Relaxed structures from a DFT study of interstitial As in Y3Al5O12 (Ia-3d)

They can include metastable forms and reference structures, such as a clean host or a free molecule. Learned potentials proposed many of the starting structures, and made any amorphous part.

A periodic cell (Al20AsO48Y12, charge +1), relaxed in r2SCAN:
81
Lattice="6.0052 6.0052 -6.0052 6.0052 6.0052 6.0052 6.0052 -6.0052 -6.0052" pbc="T T T"
O 11.68 0.641 -10.178
Al 10.495 0.011 -9.025
Al 14.909 2.953 -8.957
O 13.181 2.43 -8.622
O 9.374 1.222 -8.407
Al 11.967 3.035 -7.509
O 8.359 3.362 -7.218
O 7.8 -0.352 -6.615
O 6.518 -4.209 -6.414
O 11.376 1.78 -6.413
O 12.587 4.224 -6.37
Al 8.936 -1.567 -6.092
Al 5.999 0.014 -5.987
Y 9.02 1.509 -6.025
Al 8.987 4.505 -6.038
Y 14.962 4.467 -5.96
Al 6.021 5.972 -5.898
O 6.611 1.772 -5.653
O 10.322 -0.548 -5.603
O 7.777 5.626 -5.422
O 13.714 6.369 -5.349
O 8.373 -2.616 -4.794
O 14.383 2.622 -4.785
O 9.595 3.388 -4.825
Y 5.975 -2.992 -4.495
Al 6 2.973 -4.52
Y 12.019 3.033 -4.535
O 12.39 0.709 -4.292
O 6.378 -0.608 -4.224
O 11.598 5.407 -4.219
O 8.643 1.236 -3.683
O 15.385 4.79 -3.615
O 9.267 7.153 -3.625
O 4.763 2.373 -3.423
O 7.207 3.588 -3.379
O 13.252 8.372 -3.359
Al 8.972 3.104 -3.077
Al 2.982 -2.965 -2.977
Y 4.476 -0.008 -3.019
Al 7.518 -0.011 -3.032
Y 7.483 5.98 -3.012
Al 10.477 6.018 -3.012
Y 13.494 6.006 -3.002
O 10.838 2.691 -2.664
O 4.758 -2.364 -2.622
O 13.268 3.658 -2.649
O 2.589 1.215 -2.401
O 9.338 4.803 -2.386
O 8.661 -1.157 -2.296
Y 10.278 0.673 -2.267
O 6.372 0.594 -1.815
O 5.629 5.391 -1.833
O 11.614 6.605 -1.785
Y 5.964 2.929 -1.561
Al 12.084 3.125 -1.49
Y 11.985 8.95 -1.492
O 8.626 2.425 -1.285
O 3.594 3.316 -1.25
O 9.583 8.634 -1.19
O 7.814 6.402 -0.655
O 4.193 -0.368 -0.623
O 11.431 4.262 -0.347
O 10.181 0.352 -0.178
Al 6.09 6.056 -0.168
Y 9.051 4.494 -0.057
Al 5.97 -0.008 -0.015
Y 2.999 1.484 0.011
Al 9.01 7.499 0.022
O 6.844 4.062 0.106
Al 8.918 1.524 0.202
O 5.389 1.77 0.322
O 11.427 10.196 0.366
O 10.211 6.364 0.614
O 9.598 2.706 1.269
Al 6.166 2.936 1.399
As 5.113 4.929 2.09
O 8.584 4.812 2.425
O 4.662 3.132 2.571
Al 7.442 6.027 3
Al 9.002 8.992 2.983
O 6.258 5.471 4.24

A periodic cell (Al20AsO48Y12, charge +1), relaxed in r2SCAN:
81
Lattice="6.0052 6.0052 -6.0052 6.0052 6.0052 6.0052 6.0052 -6.0052 -6.0052" pbc="T T T"
O 11.579 0.593 -10.203
Al 9.043 -2.96 -9.004
Al 10.507 -0.094 -8.996
O 13.206 2.395 -8.66
O 9.343 1.084 -8.37
Al 11.958 2.986 -7.546
O 7.784 -0.41 -6.596
O 8.048 3.386 -6.625
O 6.597 -4.273 -6.395
O 11.311 1.784 -6.442
O 12.606 4.18 -6.411
O 10.257 5.605 -6.341
Al 9.012 -1.522 -6.001
Al 6.008 -0.061 -5.997
Al 11.97 0.002 -6.038
Y 15.002 4.443 -6.02
Al 12.027 5.993 -5.998
Y 8.967 1.454 -5.898
Al 6.005 6.001 -5.93
Al 9.008 4.561 -5.673
O 6.562 1.675 -5.575
O 13.832 6.315 -5.485
O 10.209 -0.397 -5.385
O 7.763 5.729 -5.278
O 8.414 -2.666 -4.8
O 14.392 2.552 -4.766
O 9.688 3.317 -4.669
Y 6.043 -3.013 -4.543
Al 6.049 2.997 -4.534
Y 11.942 3.046 -4.54
O 12.205 0.777 -4.295
O 6.37 -0.683 -4.208
O 11.682 5.38 -4.181
O 15.377 4.751 -3.659
O 8.637 1.153 -3.589
O 9.399 7.218 -3.587
O 13.175 8.149 -3.459
O 4.808 2.429 -3.401
O 7.254 3.604 -3.409
Al 15.021 8.551 -3.291
Y 4.502 0.109 -3.123
Al 7.487 -0.057 -2.99
Y 10.514 -0.07 -3.025
Al 9.014 2.958 -2.968
Y 13.476 5.861 -2.953
Y 7.497 6.04 -2.964
Al 10.513 5.99 -3.005
Al 8.999 8.982 -3.013
O 4.714 -2.508 -2.73
O 10.774 2.342 -2.571
O 13.207 3.562 -2.645
O 8.64 -1.257 -2.401
O 9.368 4.787 -2.405
O 2.679 1.364 -2.344
As 2.428 -1.574 -2.167
O 6.33 0.57 -1.811
O 5.639 5.36 -1.789
O 11.643 6.551 -1.776
Y 6.013 2.997 -1.514
Al 11.999 2.966 -1.499
Y 11.897 8.795 -1.492
O 8.363 2.597 -1.258
O 3.645 3.419 -1.227
O 9.591 8.6 -1.218
O 10.279 0.281 -0.677
O 7.755 6.381 -0.632
O 11.41 4.185 -0.376
Al 9.021 1.418 -0.144
Y 9.01 4.507 -0.093
Y 3.046 1.495 -0.019
Al 8.994 7.462 -0.003
O 5.41 1.785 0.326
O 11.445 10.199 0.298
O 6.592 4.215 0.376
O 10.273 6.374 0.515
O 9.613 2.558 1.069
Al 6.002 2.968 1.482
O 8.54 5.335 1.947
O 4.812 3.574 2.65
Al 7.499 6.462 2.775
O 6.638 5.347 3.999

A periodic cell (Al40AsO96Y24, charge +5), relaxed in r2SCAN:
161
Lattice="0 0 -12.0104 0 12.0104 0 12.0104 0 0" pbc="T T T"
Y 2.977 1.466 -11.964
Y 9.052 4.504 -11.966
Al 2.999 10.482 -11.991
Y 9.048 10.509 -11.969
Al 0.007 12.005 -12.008
Al 5.976 11.972 -11.96
Al 6.069 5.937 -11.85
Y 2.816 7.504 -11.926
O 11.391 10.22 -11.658
O 5.388 1.761 -11.558
O 6.589 4.187 -11.599
O 0.573 7.776 -11.636
O 7.773 0.37 -11.451
O 4.246 5.651 -11.497
O 10.21 6.372 -11.436
O 1.785 11.616 -11.397
O 9.581 2.634 -10.808
O 2.422 3.369 -10.805
O 8.377 8.622 -10.793
O 3.665 9.316 -10.825
Y 0.006 2.994 -10.516
Y 6.024 9.035 -10.451
Al 11.986 9.011 -10.507
Al 5.982 2.986 -10.426
O 11.638 0.607 -10.242
O 0.346 5.391 -10.238
O 6.357 6.655 -10.219
O 5.633 11.37 -10.217
O 3.366 1.21 -9.618
O 8.614 4.811 -9.643
O 2.612 7.207 -9.613
O 9.36 10.797 -9.627
O 10.776 8.4 -9.379
O 1.219 9.594 -9.394
O 7.206 2.399 -9.325
O 4.775 3.641 -9.348
Y 7.501 0.008 -9.014
Al 2.998 2.989 -9.021
Al 8.997 3.03 -9.024
Al 1.465 5.997 -9.017
Y 4.456 6.012 -9.001
Al 7.508 6.023 -9.004
Y 10.501 6.013 -9.001
Al 2.995 9 -8.995
Al 9.009 9.011 -9
Y 1.491 12.008 -9.003
Al 4.484 11.996 -9.018
Al 10.511 12.006 -9.031
O 10.779 3.615 -8.661
O 1.218 2.404 -8.65
O 4.783 8.382 -8.633
O 7.2 9.606 -8.638
O 9.381 1.23 -8.434
O 2.61 4.79 -8.413
O 8.616 7.232 -8.372
O 3.364 10.776 -8.415
O 5.611 0.608 -7.82
O 6.36 5.4 -7.807
O 0.357 6.602 -7.789
O 11.624 11.422 -7.788
Y 5.991 3.012 -7.479
Al 12 3.009 -7.542
Y 0.004 9.008 -7.516
Al 5.976 9.019 -7.51
O 3.633 2.649 -7.211
O 8.397 3.42 -7.232
O 2.401 8.628 -7.202
O 9.621 9.4 -7.222
O 1.806 0.379 -6.606
O 10.212 5.637 -6.584
O 4.223 6.367 -6.602
O 7.804 11.634 -6.646
O 11.405 1.799 -6.395
O 0.595 4.217 -6.398
O 5.394 10.255 -6.394
O 6.545 7.831 -6.314
Y 9.091 1.503 -6.19
Y 2.872 4.503 -6.138
Al 6.036 6.083 -6.142
Al 5.99 12.003 -6.091
Al 0.013 0.006 -6.012
Al 3.031 1.502 -5.997
Al 8.973 4.535 -5.992
Al 11.998 6.016 -6.009
Al 3.011 7.505 -5.977
Y 9.054 7.54 -6.031
Y 2.983 10.509 -6.025
Al 9.026 10.535 -6.008
O 6.675 1.741 -5.795
O 11.401 7.795 -5.641
O 0.593 10.241 -5.643
O 5.366 4.347 -5.514
O 4.247 0.385 -5.358
O 7.756 5.713 -5.408
O 1.798 6.357 -5.375
O 10.193 11.701 -5.342
O 2.407 2.641 -4.785
O 9.518 3.356 -4.76
O 3.65 8.621 -4.761
O 8.413 9.406 -4.79
Y 0.01 2.994 -4.551
Y 6.047 9.157 -4.553
Al 12.001 9.02 -4.523
O 0.376 0.624 -4.224
Al 6.698 2.308 -4.214
O 11.671 5.364 -4.232
O 6.365 11.459 -4.199
O 5.553 6.381 -3.964
As 5.234 4.507 -3.773
O 8.181 1.472 -3.575
O 3.494 4.661 -3.637
O 9.461 7.245 -3.62
O 2.615 10.762 -3.613
O 5.039 2.625 -3.452
O 7.037 3.921 -3.512
O 1.188 8.398 -3.396
O 10.802 9.647 -3.375
Al 2.872 2.923 -2.972
Y 1.529 5.994 -3.015
Al 10.593 6.02 -3.025
Y 7.703 6.132 -2.978
Al 2.916 9.014 -3.017
Al 9.058 9.046 -3.032
Y 4.455 11.86 -2.96
Al 1.499 11.998 -3.031
Y 10.569 11.981 -2.984
Al 9.173 3.067 -2.937
Al 7.458 11.968 -2.916
O 10.802 2.35 -2.65
O 7.245 8.403 -2.71
O 1.204 3.605 -2.646
O 4.808 9.557 -2.642
O 2.694 1.175 -2.461
O 9.418 4.818 -2.42
O 8.655 10.841 -2.407
Al 4.795 6.703 -2.302
O 3.213 7.266 -2.331
O 5.5 5.095 -1.957
O 6.297 0.603 -1.761
O 11.693 6.607 -1.801
O 0.37 11.41 -1.808
Al 0.006 2.984 -1.498
Y 12.006 8.997 -1.506
Al 6.092 9.052 -1.549
O 8.398 2.673 -1.252
Y 6.028 2.876 -1.305
O 3.602 3.293 -1.249
O 9.566 8.638 -1.235
O 2.361 9.383 -1.204
O 5.431 7.542 -0.819
O 10.225 0.384 -0.631
O 1.776 5.585 -0.61
O 7.756 6.334 -0.611
O 4.217 11.61 -0.594
O 0.635 1.774 -0.391
O 11.374 4.195 -0.393
O 6.602 10.178 -0.353
Al 9.007 1.501 -0.015
Al 3.016 4.472 -0.034
Al 11.994 5.976 -0.01
Al 8.993 7.506 -0.001

A periodic cell (Al20AsO48Y12, charge +5), relaxed in r2SCAN:
81
Lattice="6.0052 6.0052 -6.0052 6.0052 6.0052 6.0052 6.0052 -6.0052 -6.0052" pbc="T T T"
O 11.627 0.585 -10.202
Al 10.494 -0.004 -8.957
Al 9.043 2.961 -8.96
Al 14.939 2.979 -8.962
O 13.188 2.352 -8.633
O 9.35 1.2 -8.332
Al 12.013 3.01 -7.495
O 8.318 3.366 -7.212
O 7.725 -0.699 -6.655
O 6.809 -3.965 -6.599
O 12.589 4.256 -6.399
O 11.385 1.827 -6.338
Al 11.967 0.098 -6.085
Y 8.961 1.524 -5.99
Al 8.925 4.516 -6.023
Y 14.946 4.483 -6.036
Al 9.144 -1.538 -5.931
Al 5.878 0.049 -5.853
Al 5.91 5.83 -5.846
O 6.634 1.711 -5.591
O 10.233 -0.3 -5.363
O 7.711 5.685 -5.442
O 13.781 6.401 -5.446
O 8.418 -2.635 -4.756
O 14.391 2.693 -4.8
O 9.536 3.372 -4.761
Y 11.858 3.174 -4.575
Al 5.979 2.95 -4.499
Y 5.883 -3.051 -4.413
O 6.29 -0.603 -4.156
O 11.635 5.433 -4.235
O 12.544 0.763 -4.126
O 8.582 1.238 -3.556
O 15.361 4.831 -3.614
O 9.397 7.207 -3.572
O 4.769 2.378 -3.356
O 7.131 3.651 -3.374
O 13.188 8.442 -3.342
Y 13.533 6.151 -3.181
Y 10.307 -0.069 -3.007
Y 4.408 -0.003 -2.961
Al 7.406 0.017 -2.961
Al 8.813 3.037 -3.025
Y 7.505 6.017 -2.966
Al 10.511 5.968 -2.978
O 13.217 3.464 -2.711
O 4.772 -2.432 -2.592
O 11.111 2.055 -2.608
O 8.539 -1.218 -2.373
O 2.49 1.32 -2.398
O 9.399 4.721 -2.419
As 12.752 1.47 -2.321
O 6.295 0.664 -1.772
O 11.68 6.528 -1.757
O 5.613 5.369 -1.735
Y 5.957 2.985 -1.512
Y 11.895 8.79 -1.46
O 8.388 2.643 -1.223
O 3.608 3.354 -1.206
O 9.554 8.598 -1.22
Al 12.771 3.837 -1.074
O 4.17 -0.369 -0.588
O 10.278 0.324 -0.579
O 7.754 6.318 -0.585
O 11.354 4.285 -0.239
Al 5.987 0.016 -0.046
Al 9.038 1.487 -0.033
Y 9.117 4.472 -0.05
Al 8.919 7.509 0.028
Y 3.084 1.488 0.123
O 11.399 10.119 0.311
O 5.383 1.819 0.368
O 10.157 6.43 0.646
O 6.589 4.394 0.778
O 9.621 2.563 1.229
Al 5.907 2.932 1.565
O 8.764 4.683 2.354
Al 7.163 5.19 2.352
O 4.78 3.651 2.716
Al 9.094 9.08 2.913
O 6.453 5.687 4.059

A periodic cell (Al40AsO96Y24, charge +5), relaxed in r2SCAN:
161
Lattice="0 0 -12.0104 0 12.0104 0 12.0104 0 0" pbc="T T T"
Y 8.983 4.489 -11.986
Al 6.02 6.016 -12.001
Y 3.041 7.538 -11.981
Al 8.957 7.505 -11.992
Y 8.958 10.483 -11.991
Y 3.154 1.485 -11.886
Al 3.136 4.455 -11.946
Al 11.903 6.035 -11.878
Al 11.948 11.83 -11.849
O 11.464 10.112 -11.702
O 5.422 1.781 -11.616
O 6.615 4.209 -11.645
O 0.652 7.704 -11.623
O 1.74 11.693 -11.491
O 7.826 0.369 -11.438
O 4.209 5.679 -11.394
O 10.184 6.412 -11.368
O 9.629 2.607 -10.782
O 2.373 3.354 -10.798
O 8.383 8.647 -10.786
O 3.571 9.395 -10.834
Al 6.038 3.003 -10.491
Al 0.04 8.944 -10.499
Y 6.006 9.019 -10.498
Y 11.907 2.963 -10.431
O 11.659 0.588 -10.218
O 0.361 5.398 -10.19
O 6.38 6.609 -10.219
O 5.652 11.412 -10.237
O 3.381 1.205 -9.612
O 8.637 4.777 -9.606
O 2.631 7.238 -9.612
O 9.41 10.788 -9.637
O 7.236 2.389 -9.357
O 4.784 3.609 -9.404
O 10.818 8.394 -9.373
O 1.217 9.64 -9.396
Al 4.54 0.003 -9.009
Al 3.003 3.013 -9.001
Al 8.99 3 -8.987
Al 1.506 6.017 -8.998
Y 4.521 6.023 -8.986
Al 7.506 6.001 -8.999
Y 10.485 5.997 -8.972
Al 3.002 9.017 -9.022
Al 9.004 9.009 -9.007
Y 1.546 12.008 -8.978
Y 7.517 12.009 -9.012
Al 10.506 11.994 -8.987
O 1.202 2.374 -8.647
O 10.792 3.606 -8.631
O 4.78 8.43 -8.632
O 7.236 9.627 -8.634
O 9.402 1.209 -8.378
O 2.632 4.794 -8.41
O 8.642 7.226 -8.394
O 3.393 10.802 -8.417
O 5.657 0.604 -7.789
O 6.379 5.397 -7.779
O 0.367 6.645 -7.797
O 11.658 11.385 -7.771
Y 11.99 9.001 -7.551
Al 0.019 3.025 -7.52
Y 5.991 3.009 -7.51
Al 6.027 9.006 -7.51
O 3.595 2.624 -7.247
O 8.416 3.375 -7.194
O 2.346 8.69 -7.207
O 9.639 9.397 -7.225
O 1.78 0.335 -6.584
O 10.22 5.634 -6.584
O 4.213 6.39 -6.632
O 7.81 11.653 -6.589
O 11.421 1.832 -6.36
O 0.601 4.26 -6.412
O 6.62 7.798 -6.364
O 5.429 10.232 -6.376
Al 11.977 0.091 -6.109
Y 3.015 4.517 -6.07
Al 12.002 6.035 -6.057
Y 3.183 10.498 -6.091
Al 6.023 0.022 -6.001
Al 2.999 1.511 -6.01
Y 8.965 1.515 -6.026
Al 8.99 4.514 -5.98
Al 5.997 6.008 -5.997
Al 3.004 7.523 -6.04
Y 8.965 7.509 -6.024
Al 9.023 10.518 -6.008
O 11.392 7.825 -5.679
O 6.627 1.801 -5.627
O 5.362 4.223 -5.638
O 4.228 0.396 -5.408
O 7.783 5.637 -5.369
O 1.769 6.409 -5.426
O 10.26 11.676 -5.388
O 0.595 10.398 -5.238
O 2.433 2.688 -4.822
O 3.634 8.602 -4.8
O 8.455 9.392 -4.768
O 9.608 3.368 -4.727
Y 11.909 3.171 -4.595
Al 5.974 3.009 -4.523
Al 11.894 8.933 -4.473
Y 6.019 9.003 -4.497
O 0.566 0.755 -4.154
O 11.653 5.426 -4.229
O 5.636 6.619 -4.202
O 6.337 11.416 -4.206
O 2.796 10.71 -3.669
Al 1.185 11.179 -3.693
O 8.613 1.234 -3.57
O 3.351 4.844 -3.599
O 9.422 7.225 -3.583
O 4.782 2.38 -3.374
O 7.156 3.63 -3.368
O 1.182 8.455 -3.378
O 10.809 9.653 -3.286
Y 1.539 6.151 -3.174
Al 3.119 3.08 -3.105
Y 10.319 11.925 -3.053
Y 4.473 0.008 -3.012
Al 7.437 0.014 -2.984
Al 8.836 3.044 -3.022
Al 4.519 6.025 -2.979
Y 7.493 6.026 -2.994
Al 10.503 5.971 -2.991
Al 3.095 8.977 -2.99
Al 8.968 8.979 -2.976
O 1.231 3.463 -2.732
O 11.152 2.033 -2.624
O 7.227 8.384 -2.626
O 4.814 9.591 -2.61
O 2.52 1.307 -2.428
O 9.401 4.73 -2.413
O 3.35 7.22 -2.358
O 8.571 10.796 -2.377
As 0.777 1.439 -2.336
O 0.472 11.664 -1.986
O 6.333 0.631 -1.778
O 5.622 5.395 -1.766
O 11.688 6.534 -1.775
Y 6.001 2.998 -1.479
Y 11.945 8.793 -1.47
Al 6.024 9 -1.484
O 2.333 9.383 -1.25
O 8.472 2.605 -1.243
O 3.616 3.336 -1.213
O 9.602 8.614 -1.207
Al 0.747 3.813 -1.098
O 1.715 5.28 -0.692
O 10.321 0.319 -0.57
O 0.826 2.019 -0.616
O 7.789 6.357 -0.617
O 4.202 11.648 -0.632
O 5.396 7.796 -0.356
O 6.624 10.226 -0.367
O 11.35 4.27 -0.253
Al 2.967 10.521 -0.056
Al 9.068 1.479 -0.012
Al 6.029 12.001 -0.004

A periodic cell (Al20AsO48Y12, charge +5), relaxed in r2SCAN:
81
Lattice="6.0052 6.0052 -6.0052 6.0052 6.0052 6.0052 6.0052 -6.0052 -6.0052" pbc="T T T"
O 11.655 0.625 -10.235
Al 10.513 0.015 -9.021
Al 14.966 3.008 -8.978
O 13.242 2.344 -8.653
O 9.401 1.265 -8.436
Al 12.069 2.988 -7.514
O 8.41 3.39 -7.274
O 7.784 -0.397 -6.699
O 11.428 1.795 -6.36
O 12.651 4.22 -6.394
Al 11.938 0.029 -6.167
Al 8.979 4.524 -6.052
Al 9.002 -1.489 -6.034
Al 6.037 0.019 -5.993
Y 8.964 1.526 -6.031
Y 14.966 4.493 -6.007
Al 5.938 5.915 -5.88
O 6.645 1.772 -5.629
O 7.769 5.702 -5.459
O 10.231 -0.326 -5.405
O 13.793 6.417 -5.393
O 8.399 -2.648 -4.812
O 9.571 3.39 -4.815
O 14.455 2.644 -4.736
Y 11.885 3.116 -4.608
Y 6.036 -2.973 -4.469
Al 6.055 2.993 -4.507
O 6.367 -0.626 -4.242
O 11.717 5.36 -4.178
O 12.535 0.679 -3.959
O 8.564 1.221 -3.628
O 15.317 4.824 -3.565
O 9.459 7.244 -3.609
O 4.853 2.402 -3.363
O 7.227 3.658 -3.381
Y 13.553 6.182 -3.067
Al 3.159 -2.986 -2.995
Y 4.522 -0.024 -3.037
Al 7.445 0.002 -3.013
Y 10.296 0.001 -3.024
Al 8.943 3.012 -3.045
Al 3.178 3.072 -3.042
Y 7.55 6.007 -3.007
Al 10.546 5.996 -3.005
O 10.703 2.343 -2.687
O 4.879 -2.388 -2.642
O 13.148 3.058 -2.631
O 8.566 -1.218 -2.398
As 13.116 1.166 -2.357
O 9.443 4.773 -2.398
O 2.773 1.219 -2.282
O 6.357 0.624 -1.793
O 5.64 5.366 -1.822
O 11.692 6.645 -1.825
Y 6.05 2.977 -1.53
Al 11.723 3.128 -1.536
Y 11.887 8.871 -1.424
O 8.385 2.666 -1.207
O 3.643 3.37 -1.217
O 9.566 8.632 -1.211
O 12.545 1.663 -0.709
O 4.254 -0.392 -0.575
O 10.245 0.327 -0.631
O 7.752 6.345 -0.547
O 11.403 4.251 -0.333
Al 6.035 -0.023 -0.048
Al 9.024 1.502 -0.022
Y 9.102 4.527 -0.048
Al 8.983 7.503 0.034
Y 3.167 1.492 0.12
O 5.414 1.761 0.342
O 11.415 10.19 0.348
O 10.258 6.41 0.564
O 6.544 4.368 0.671
O 9.684 2.609 1.187
Al 5.798 2.932 1.502
O 8.813 4.756 2.294
Al 7.118 4.793 2.375
O 7.161 2.768 2.627
O 4.759 3.701 2.685
O 6.552 5.477 4.049

A periodic cell (Al20AsO48Y12, atomic moments summing to 0.7 μB), relaxed in r2SCAN:
81
Lattice="6.0052 6.0052 -6.0052 6.0052 6.0052 6.0052 6.0052 -6.0052 -6.0052" pbc="T T T"
O 11.569 0.598 -10.236
Al 9.002 -3.003 -8.98
Al 10.494 -0.016 -9.003
O 13.257 2.236 -8.745
O 9.342 1.16 -8.38
Al 12.054 2.667 -7.55
O 8.291 3.24 -7.226
O 7.787 -0.384 -6.542
As 11.239 4.645 -6.535
O 6.583 -4.218 -6.386
O 13.093 3.613 -6.441
O 11.344 1.617 -6.331
Al 8.998 -1.523 -5.963
Al 6.002 -0.006 -5.954
Y 9.026 1.471 -5.95
Al 8.701 4.413 -5.992
Y 15.09 4.456 -5.971
Al 17.979 5.995 -5.988
O 6.598 1.757 -5.57
O 13.956 6.406 -5.357
O 10.235 -0.452 -5.348
O 7.672 5.641 -5.297
O 8.382 -2.646 -4.768
O 9.378 3.365 -4.751
O 14.497 2.575 -4.708
Y 6.001 -3.011 -4.513
Y 12.131 2.86 -4.507
Al 6 2.98 -4.467
O 12.397 0.548 -4.184
O 6.348 -0.608 -4.145
O 11.762 5.571 -4.14
O 8.671 1.184 -3.581
O 15.388 4.758 -3.583
O 9.415 7.209 -3.638
O 13.206 8.385 -3.403
O 4.782 2.399 -3.334
O 7.183 3.61 -3.32
Y 4.48 0.106 -3.055
Al 7.508 0.018 -2.955
Y 10.509 -0.029 -2.981
Al 8.996 2.994 -2.985
Y 7.523 5.968 -3.021
Al 10.531 6.029 -2.965
Al 15.002 8.947 -3.011
Al 8.999 8.983 -2.989
Y 13.536 5.95 -2.88
O 4.813 -2.683 -2.697
O 10.807 2.4 -2.663
O 13.216 3.629 -2.619
O 8.621 -1.233 -2.385
O 2.568 1.278 -2.418
O 9.4 4.801 -2.384
O 6.467 0.85 -1.774
O 5.635 5.397 -1.788
O 11.647 6.609 -1.717
Al 11.991 3.017 -1.51
Y 5.966 3.093 -1.507
Y 11.99 8.933 -1.482
O 8.459 2.656 -1.205
O 3.578 3.373 -1.196
O 9.637 8.596 -1.216
O 3.623 -0.388 -0.916
O 10.258 0.35 -0.652
O 7.779 6.379 -0.589
O 11.409 4.223 -0.357
Y 2.884 1.509 -0.007
Al 9.119 1.526 -0.033
Y 9.018 4.514 0.014
Al 6.003 5.946 0.032
Al 8.997 7.501 0.009
Al 6.283 0.469 0.16
O 5.339 1.927 0.393
O 6.649 4.23 0.386
O 11.411 10.183 0.382
O 10.218 6.369 0.625
O 9.62 2.65 1.198
Al 5.995 3.094 1.547
O 8.679 4.773 2.432
O 4.781 3.628 2.682
Al 7.531 5.974 3.054
O 6.408 5.362 4.262

A periodic cell (Al20AsO48Y12, charge +4, atomic moments summing to 0.9 μB), relaxed in r2SCAN:
81
Lattice="6.0052 6.0052 -6.0052 6.0052 6.0052 6.0052 6.0052 -6.0052 -6.0052" pbc="T T T"
O 11.43 0.593 -10.07
O 13.236 2.317 -8.689
O 10.843 3.218 -8.633
O 9.184 1.26 -8.309
Al 10.886 1.288 -8.324
O 11.507 -0.412 -7.881
Al 12.219 3.137 -7.514
O 8.315 3.401 -7.214
O 7.744 -0.421 -6.597
O 11.45 1.757 -6.608
O 6.569 -4.209 -6.361
O 12.638 4.26 -6.328
Al 9.026 -1.504 -6.062
Y 14.9 4.498 -6.111
Y 8.86 1.492 -5.954
Al 8.968 4.499 -6.002
Al 11.979 6.009 -5.964
O 6.583 1.741 -5.694
O 10.218 -0.327 -5.454
O 7.724 5.656 -5.388
O 13.781 6.378 -5.394
O 8.424 -2.638 -4.824
O 14.369 2.606 -4.813
O 9.594 3.343 -4.802
Y 6.072 -2.877 -4.592
Al 6.087 2.828 -4.478
Y 11.97 2.995 -4.5
O 6.307 -0.638 -4.203
O 12.358 0.594 -4.228
O 11.644 5.357 -4.224
O 15.292 4.733 -3.684
O 8.571 1.199 -3.614
As 4.967 4.94 -3.585
O 9.417 7.2 -3.626
O 4.777 2.362 -3.388
O 7.228 3.58 -3.358
O 13.142 8.415 -3.395
Y 4.453 0.022 -3.015
Al 7.464 -0.024 -3.01
Y 10.453 -0.019 -3.045
Al 9.037 2.968 -2.989
Y 7.677 5.999 -2.988
Al 10.546 5.978 -3.016
Y 13.5 6.006 -2.992
O 10.782 2.342 -2.655
O 13.195 3.578 -2.66
O 8.561 -1.265 -2.413
O 2.579 1.17 -2.387
O 9.406 4.766 -2.408
O 6.336 0.57 -1.787
O 11.643 6.613 -1.806
Y 11.975 8.967 -1.556
Y 6.073 2.828 -1.462
Al 11.973 2.989 -1.531
O 3.617 3.364 -1.285
O 8.419 2.592 -1.217
O 9.606 8.635 -1.228
O 4.2 -0.412 -0.628
O 10.23 0.313 -0.577
O 7.766 6.334 -0.629
O 11.365 4.21 -0.415
Al 12.043 0.053 -0.162
Al 11.964 5.968 -0.051
Y 3.015 1.497 -0.014
Al 9.021 1.478 0.03
Y 9.013 4.466 -0.002
Al 8.995 7.482 -0.015
Al 6.028 5.962 0.079
O 6.557 4.191 0.302
O 5.355 1.757 0.376
O 10.206 6.359 0.597
O 11.369 10.269 0.601
O 9.592 2.625 1.241
Al 5.941 3.007 1.472
O 8.647 4.769 2.409
O 4.756 3.636 2.61
Al 3.033 2.983 2.953
Al 8.855 3.011 2.983
Al 7.473 5.959 2.988
Al 8.889 8.885 3.01
O 6.327 5.349 4.192

A periodic cell (Al20AsO48Y12, charge +5), relaxed in HSE06:
81
Lattice="6.0052 6.0052 -6.0052 6.0052 6.0052 6.0052 6.0052 -6.0052 -6.0052" pbc="T T T"
O 11.562 0.347 -9.991
O 13.231 2.384 -8.709
Al 10.819 0.723 -8.354
O 9.228 1.271 -8.343
Al 12.077 3.048 -7.563
O 8.366 3.412 -7.194
O 11.4 1.548 -6.814
O 7.793 -0.416 -6.621
O 12.598 4.165 -6.36
O 6.573 -4.191 -6.307
Y 8.918 1.499 -6.065
Y 14.923 4.503 -6.072
Al 9.035 -1.51 -6.021
Al 8.966 4.505 -5.952
Al 11.97 5.983 -5.94
O 6.641 1.728 -5.759
O 10.22 -0.305 -5.402
O 7.756 5.689 -5.386
O 13.787 6.356 -5.405
O 8.432 -2.611 -4.779
O 14.384 2.629 -4.767
O 9.581 3.302 -4.764
Y 6.067 -2.842 -4.548
Y 12.037 3.02 -4.471
O 6.328 -0.552 -4.187
O 12.361 0.66 -4.198
Al 6.623 2.286 -4.172
O 11.676 5.332 -4.203
As 5.221 4.506 -3.76
O 8.162 1.464 -3.586
O 15.503 4.668 -3.631
O 9.445 7.234 -3.603
O 7.001 3.901 -3.497
O 4.987 2.648 -3.423
O 13.177 8.399 -3.314
Y 10.518 -0.028 -2.959
Al 10.572 6.003 -3.018
Y 13.537 6.002 -2.996
Y 7.696 6.11 -2.952
Y 4.436 -0.165 -2.915
Al 7.425 -0.045 -2.913
Al 14.891 2.925 -2.95
Al 9.163 3.05 -2.917
O 4.796 -2.457 -2.656
O 10.799 2.331 -2.629
O 13.195 3.588 -2.634
O 8.628 -1.164 -2.394
O 2.676 1.181 -2.41
O 9.405 4.796 -2.417
O 5.488 5.122 -1.955
O 6.279 0.611 -1.755
O 11.672 6.607 -1.811
Al 11.99 2.992 -1.482
Y 11.99 9.002 -1.452
Y 6.026 2.893 -1.292
O 8.399 2.662 -1.222
O 3.599 3.311 -1.223
O 9.581 8.653 -1.203
O 10.225 0.37 -0.606
O 7.761 6.341 -0.588
O 4.203 -0.4 -0.55
O 11.373 4.227 -0.392
Al 12.04 0.068 -0.106
Al 11.978 5.975 -0.073
Y 3.017 1.497 0.041
Al 9.012 1.499 0.026
Y 9.032 4.503 0.049
Al 9.009 7.504 0.028
Al 6.063 5.945 0.166
O 6.568 4.201 0.422
O 5.381 1.767 0.461
O 11.349 10.34 0.515
O 10.222 6.378 0.631
O 9.615 2.625 1.24
Al 5.967 2.995 1.589
O 8.592 4.773 2.388
O 4.78 3.668 2.691
Al 3.042 3.018 2.986
Al 8.909 3.027 2.996
Al 7.501 6.009 3
O 6.351 5.411 4.206
